Relaxed structures: PbSn4Se5

Biaxial strain was applied to PbSn4Se5 in the (001) plane. Positive strain is tensile. Indices refer to the conventional cell of the ordered crystal (C2/m). On the cubic axes of the simpler crystal in which Sn and Pb aren't told apart, (001) is of the type {311}. The atoms and the rest of the lattice relaxed, so that the only stress is the imposed one.

PbSn4Se5 (C2/m), relaxed in PBEsol (VASP):
{"group": "C2/m", "cell": {"a": 14.024, "b": 4.229, "c": 10.355, "beta": 119.47}, "sites": [["Pb", "2a", 0, 0, 0], ["Se", "2c", 0, 0, 0.5], ["Se", "4i", 0.1037, 0.5, 0.8976], ["Se", "4i", 0.2018, 0, 0.3052], ["Sn", "4i", 0.0985, 0.5, 0.399], ["Sn", "4i", 0.2012, 0, 0.7979]]}

PbSn4Se5 (C2/m), relaxed in GAM (VASP):
{"group": "C2/m", "cell": {"a": 14.719, "b": 4.44, "c": 10.873, "beta": 119.48}, "sites": [["Pb", "2a", 0, 0, 0], ["Se", "2c", 0, 0, 0.5], ["Se", "4i", 0.1026, 0.5, 0.8983], ["Se", "4i", 0.2017, 0, 0.304], ["Sn", "4i", 0.1009, 0.5, 0.4018], ["Sn", "4i", 0.199, 0, 0.7988]]}

PbSn4Se5 (C2/m), -1.2% biaxial strain in the (001) plane, relaxed in r2SCAN (VASP):
{"group": "C2/m", "cell": {"a": 14.022, "b": 4.227, "c": 10.577, "beta": 119.55}, "sites": [["Pb", "2a", 0, 0, 0], ["Se", "2c", 0, 0, 0.5], ["Se", "4i", 0.1034, 0.5, 0.8971], ["Se", "4i", 0.2017, 0, 0.3051], ["Sn", "4i", 0.0991, 0.5, 0.3996], ["Sn", "4i", 0.2005, 0, 0.7978]]}

PbSn4Se5 (C2/m), -1.2% biaxial strain in the (001) plane, relaxed in PBEsol (VASP):
{"group": "C2/m", "cell": {"a": 13.855, "b": 4.178, "c": 10.459, "beta": 119.58}, "sites": [["Pb", "2a", 0, 0, 0], ["Se", "2c", 0, 0, 0.5], ["Se", "4i", 0.1037, 0.5, 0.8973], ["Se", "4i", 0.2017, 0, 0.3054], ["Sn", "4i", 0.0983, 0.5, 0.3988], ["Sn", "4i", 0.2012, 0, 0.7977]]}

PbSn4Se5 (C2/m), -1.2% biaxial strain in the (001) plane, relaxed in GAM (VASP):
{"group": "C2/m", "cell": {"a": 14.548, "b": 4.384, "c": 10.941, "beta": 119.37}, "sites": [["Pb", "2a", 0, 0, 0], ["Se", "2c", 0, 0, 0.5], ["Se", "4i", 0.1024, 0.5, 0.8974], ["Se", "4i", 0.2015, 0, 0.3039], ["Sn", "4i", 0.1004, 0.5, 0.4008], ["Sn", "4i", 0.199, 0, 0.798]]}

PbSn4Se5 (C2/m), +1.2% biaxial strain in the (001) plane, relaxed in r2SCAN (VASP):
{"group": "C2/m", "cell": {"a": 14.362, "b": 4.33, "c": 10.393, "beta": 119.47}, "sites": [["Pb", "2a", 0, 0, 0], ["Se", "2c", 0, 0, 0.5], ["Se", "4i", 0.1036, 0.5, 0.8982], ["Se", "4i", 0.2019, 0, 0.305], ["Sn", "4i", 0.0995, 0.5, 0.4005], ["Sn", "4i", 0.2006, 0, 0.7985]]}

PbSn4Se5 (C2/m), +1.2% biaxial strain in the (001) plane, relaxed in PBEsol (VASP):
{"group": "C2/m", "cell": {"a": 14.192, "b": 4.28, "c": 10.256, "beta": 119.39}, "sites": [["Pb", "2a", 0, 0, 0], ["Se", "2c", 0, 0, 0.5], ["Se", "4i", 0.1037, 0.5, 0.8979], ["Se", "4i", 0.2019, 0, 0.3051], ["Sn", "4i", 0.0986, 0.5, 0.3993], ["Sn", "4i", 0.2012, 0, 0.7981]]}

PbSn4Se5 (C2/m), +1.2% biaxial strain in the (001) plane, relaxed in GAM (VASP):
{"group": "C2/m", "cell": {"a": 14.902, "b": 4.491, "c": 10.825, "beta": 119.69}, "sites": [["Pb", "2a", 0, 0, 0], ["Se", "2c", 0, 0, 0.5], ["Se", "4i", 0.1037, 0.5, 0.9006], ["Se", "4i", 0.2021, 0, 0.3051], ["Sn", "4i", 0.103, 0.5, 0.4057], ["Sn", "4i", 0.1983, 0, 0.8005]]}

PbSn4Se5 (C2/m), +2.4% biaxial strain in the (001) plane, relaxed in r2SCAN (VASP):
{"group": "C2/m", "cell": {"a": 14.533, "b": 4.381, "c": 10.309, "beta": 119.47}, "sites": [["Pb", "2a", 0, 0, 0], ["Se", "2c", 0, 0, 0.5], ["Se", "4i", 0.1037, 0.5, 0.8986], ["Se", "4i", 0.2021, 0, 0.305], ["Sn", "4i", 0.0997, 0.5, 0.4011], ["Sn", "4i", 0.2006, 0, 0.7989]]}

PbSn4Se5 (C2/m), +2.4% biaxial strain in the (001) plane, relaxed in PBEsol (VASP):
{"group": "C2/m", "cell": {"a": 14.361, "b": 4.33, "c": 10.162, "beta": 119.34}, "sites": [["Pb", "2a", 0, 0, 0], ["Se", "2c", 0, 0, 0.5], ["Se", "4i", 0.1037, 0.5, 0.8981], ["Se", "4i", 0.2019, 0, 0.305], ["Sn", "4i", 0.0988, 0.5, 0.3996], ["Sn", "4i", 0.2012, 0, 0.7983]]}

PbSn4Se5 (C2/m), +2.4% biaxial strain in the (001) plane, relaxed in GAM (VASP):
{"group": "C2/m", "cell": {"a": 15.078, "b": 4.544, "c": 10.784, "beta": 119.9}, "sites": [["Pb", "2a", 0, 0, 0], ["Se", "2c", 0, 0, 0.5], ["Se", "4i", 0.1047, 0.5, 0.9026], ["Se", "4i", 0.2024, 0, 0.3059], ["Sn", "4i", 0.1043, 0.5, 0.4086], ["Sn", "4i", 0.1983, 0, 0.8021]]}

PbSn4Se5 (C2/m), +2.4% biaxial strain in the (001) plane, other dimensions held, relaxed in r2SCAN (VASP):
{"group": "C2/m", "cell": {"a": 14.533, "b": 4.381, "c": 10.543, "beta": 120.08}, "sites": [["Pb", "2a", 0, 0, 0], ["Se", "2c", 0, 0, 0.5], ["Se", "4i", 0.1035, 0.5, 0.8982], ["Se", "4i", 0.2019, 0, 0.3049], ["Sn", "4i", 0.1, 0.5, 0.4012], ["Sn", "4i", 0.2001, 0, 0.7987]]}

PbSn4Se5 (C2/m), +2.4% biaxial strain in the (001) plane, other dimensions held, relaxed in PBEsol (VASP):
{"group": "C2/m", "cell": {"a": 14.36, "b": 4.33, "c": 10.415, "beta": 120.05}, "sites": [["Pb", "2a", 0, 0, 0], ["Se", "2c", 0, 0, 0.5], ["Se", "4i", 0.1035, 0.5, 0.8979], ["Se", "4i", 0.2018, 0, 0.3048], ["Sn", "4i", 0.0989, 0.5, 0.3996], ["Sn", "4i", 0.2009, 0, 0.7982]]}

PbSn4Se5 (C2/m), +2.4% biaxial strain in the (001) plane, other dimensions held, relaxed in GAM (VASP):
{"group": "C2/m", "cell": {"a": 15.079, "b": 4.544, "c": 10.94, "beta": 120.08}, "sites": [["Pb", "2a", 0, 0, 0], ["Se", "2c", 0, 0, 0.5], ["Se", "4i", 0.1062, 0.5, 0.9057], ["Se", "4i", 0.2031, 0, 0.3068], ["Sn", "4i", 0.1054, 0.5, 0.4135], ["Sn", "4i", 0.2005, 0, 0.8053]]}
